Relaxed structures: CsSnBr3

A uniaxial stress strained CsSnBr3 along [110]. Positive strain is tensile. Indices refer to the conventional cell of the ordered crystal (Pm-3m). The atoms and the rest of the lattice relaxed, so that the only stress is the imposed one.

CsSnBr3 (Pm-3m), unstable to distortion according to a learned potential, relaxed in PBE+D3(BJ) (VASP):
{"group": "Pm-3m", "cell": {"a": 5.83}, "sites": [["Br", "3c", 0, 0.5, 0.5], ["Cs", "1a", 0, 0, 0], ["Sn", "1b", 0.5, 0.5, 0.5]]}

CsSnBr3 (Pm-3m), -2% uniaxial strain along [110], relaxed in PBE (our DFT code):
{"group": "Cmmm", "cell": {"a": 8.191, "b": 8.47, "c": 5.917}, "sites": [["Br", "2b", 0, 0.5, 0], ["Br", "4f", 0.25, 0.25, 0.5], ["Cs", "2a", 0, 0, 0], ["Sn", "2c", 0, 0.5, 0.5]]}

CsSnBr3 (Pm-3m), -2% uniaxial strain along [110], relaxed in PBE+D3(BJ) (VASP):
{"group": "Cmmm", "cell": {"a": 8.081, "b": 8.361, "c": 5.836}, "sites": [["Br", "2b", 0, 0.5, 0], ["Br", "4f", 0.25, 0.25, 0.5], ["Cs", "2a", 0, 0, 0], ["Sn", "2c", 0, 0.5, 0.5]]}

CsSnBr3 (Pm-3m), -1% uniaxial strain along [110], relaxed in PBE (our DFT code):
{"group": "Cmmm", "cell": {"a": 8.275, "b": 8.414, "c": 5.914}, "sites": [["Br", "2b", 0, 0.5, 0], ["Br", "4f", 0.25, 0.25, 0.5], ["Cs", "2a", 0, 0, 0], ["Sn", "2c", 0, 0.5, 0.5]]}

CsSnBr3 (Pm-3m), -1% uniaxial strain along [110], relaxed in PBE+D3(BJ) (VASP):
{"group": "Cmmm", "cell": {"a": 8.163, "b": 8.303, "c": 5.833}, "sites": [["Br", "2b", 0, 0.5, 0], ["Br", "4f", 0.25, 0.25, 0.5], ["Cs", "2a", 0, 0, 0], ["Sn", "2c", 0, 0.5, 0.5]]}

CsSnBr3 (Pm-3m), +1% uniaxial strain along [110], relaxed in PBE (our DFT code):
{"group": "Cmmm", "cell": {"a": 8.304, "b": 8.442, "c": 5.907}, "sites": [["Br", "2b", 0, 0.5, 0], ["Br", "4f", 0.25, 0.25, 0.5], ["Cs", "2a", 0, 0, 0], ["Sn", "2c", 0, 0.5, 0.5]]}

CsSnBr3 (Pm-3m), +1% uniaxial strain along [110], relaxed in PBE+D3(BJ) (VASP):
{"group": "Cmmm", "cell": {"a": 8.189, "b": 8.328, "c": 5.828}, "sites": [["Br", "2b", 0, 0.5, 0], ["Br", "4f", 0.25, 0.25, 0.5], ["Cs", "2a", 0, 0, 0], ["Sn", "2c", 0, 0.5, 0.5]]}

CsSnBr3 (Pm-3m), +2% uniaxial strain along [110], relaxed in PBE (our DFT code):
{"group": "Cmmm", "cell": {"a": 8.251, "b": 8.526, "c": 5.903}, "sites": [["Br", "2b", 0, 0.5, 0], ["Br", "4f", 0.25, 0.25, 0.5], ["Cs", "2a", 0, 0, 0], ["Sn", "2c", 0, 0.5, 0.5]]}

CsSnBr3 (Pm-3m), +2% uniaxial strain along [110], relaxed in PBE+D3(BJ) (VASP):
{"group": "Cmmm", "cell": {"a": 8.133, "b": 8.411, "c": 5.825}, "sites": [["Br", "2b", 0, 0.5, 0], ["Br", "4f", 0.25, 0.25, 0.5], ["Cs", "2a", 0, 0, 0], ["Sn", "2c", 0, 0.5, 0.5]]}

CsSnBr3 (Pm-3m), +2% uniaxial strain along [110], other dimensions held, relaxed in PBE (our DFT code):
{"group": "Cmmm", "cell": {"a": 8.358, "b": 8.526, "c": 5.91}, "sites": [["Br", "2b", 0, 0.5, 0], ["Br", "4f", 0.25, 0.25, 0.5], ["Cs", "2a", 0, 0, 0], ["Sn", "2c", 0, 0.5, 0.5]]}

CsSnBr3 (Pm-3m), +2% uniaxial strain along [110], other dimensions held, relaxed in PBE+D3(BJ) (VASP):
{"group": "Cmmm", "cell": {"a": 8.246, "b": 8.411, "c": 5.831}, "sites": [["Br", "2b", 0, 0.5, 0], ["Br", "4f", 0.25, 0.25, 0.5], ["Cs", "2a", 0, 0, 0], ["Sn", "2c", 0, 0.5, 0.5]]}
